Computed properties of Pb4Ge3Sn (P3m1)

Pb4Ge3Sn was built from Si4Ge3Sn (P3m1; itself made from Ge by substitution) by replacing Si by Pb.

Method
PBEsol: plane-wave DFT (GPAW), gave the structure
BLYP: plane-wave DFT (VASP), relaxed for itself

Computing times, on virtual CPUs of a shared server
Method | k-points | One run
PBEsol (GPAW) | 9×9×3 | 60 s on 8 CPUs
BLYP (VASP) | 9×9×3 | not given
r2SCAN (VASP) | 9×9×3 | not given
One run is the wall time to compute the 8-atom cell from scratch, at fixed geometry with those k-points, plus any analysis of its bands, orbitals and charges, which differs between methods.

A machine-learned potential finds that this structure, once disturbed, distorts and gains at least 68 meV per atom. The density of states is a broadened average over interpolated bands, and can be 20% or more from the value at the Fermi level itself.

Structure
The crystal is trigonal (P3m1). Its primitive cell in POSCAR format:
Pb4Ge3Sn
1.0
4.4757 0 0
-2.2378 3.876 0
0 0 15.115
Pb Ge Sn
4 3 1
Direct
0 0 0.0836
0.3333 0.6667 0.3731
0.6667 0.3333 0.8153
0.3333 0.6667 0.1746
0 0 0.4316
0 0 0.5945
0.6667 0.3333 0.6326
0 0 0.8947

Properties
Formation energy (eV/atom): PBEsol gives 0.276, BLYP gives 0.159
Volume per atom (Å³): PBEsol gives 32.78, BLYP gives 37.92
Density of states at E_F (states/eV per atom): PBEsol gives 0.29, BLYP gives 0.36

It has no band gap in PBEsol. The machine-learned potential PET-OMat-S has no result, as it relaxes the crystal to another structure.

Stability
In PBEsol it is unstable against its elements.